Ti3Nb2VN6 (Amm2)

The starting structure is that of NbN (P6_3/mmc), with 1/2 of the Nb replaced by Ti and 1/6 of the Nb replaced by V in one ordered arrangement.

How was it computed?
VASP relaxed the cell in r2SCAN, with PBE PAW potentials (N, Ti_sv, V_sv, Nb_sv), a 520 eV cutoff, Gaussian smearing of 0.1 eV. A copy was also relaxed with PBE (VASP) and the machine-learned potential PET-OMat-S.

Computing times, on virtual CPUs of a shared server
Method | k-points | One run
r2SCAN (VASP) | 10×6×10 | not given
r2SCAN (GPAW) | 10×6×10 | 37 min on 8 CPUs
PBE (VASP) | 10×6×10 | not given
PET-OMat-S | n/a | under 1 s on 1 CPU
One run is the wall time to compute the 12-atom cell from scratch, at fixed geometry with those k-points, plus any analysis of its bands, orbitals and charges, which differs between methods.

The density of states is a broadened average over interpolated bands, and can be 20% or more from the value at the Fermi level itself.

Where are the atoms?
data_Ti3Nb2VN6
_symmetry_space_group_name_H-M 'Amm2'
_symmetry_Int_Tables_number 38
_cell_length_a 5.28
_cell_length_b 2.923
_cell_length_c 15.174
_cell_angle_alpha 90
_cell_angle_beta 90
_cell_angle_gamma 90
loop_
_atom_site_label
_atom_site_fract_x
_atom_site_fract_y
_atom_site_fract_z
N1 0.2442 0 0.0001
N2 0.245 0 0.331
N3 0.2429 0 0.669
Ti1 0 0 0.8844
Ti2 0.5 0 0.7777
Ti3 0 0 0.5597
V1 0 0 0.2223
Nb1 0.5 0 0.4434
Nb2 0.5 0 0.1122

What is known of its stability?
At 0 K, PET-OMat-S finds no imaginary vibration in a supercell of 48 atoms.

What does the calculation predict?
Property | Method and value
Formation energy (eV/atom) | r2SCAN gives −1.569, PBE gives −1.362, PET-OMat-S gives −1.367
Volume per atom (Å³) | r2SCAN gives 9.76, PBE gives 9.83, PET-OMat-S gives 9.90
Bulk modulus (GPa) | PET-OMat-S gives 280
Density of states within 0.4 eV of E_F (states/eV per atom) | r2SCAN gives 0.44, PBE gives 0.47

It has no band gap in r2SCAN, and the states at the Fermi level are mainly Ti d and V d.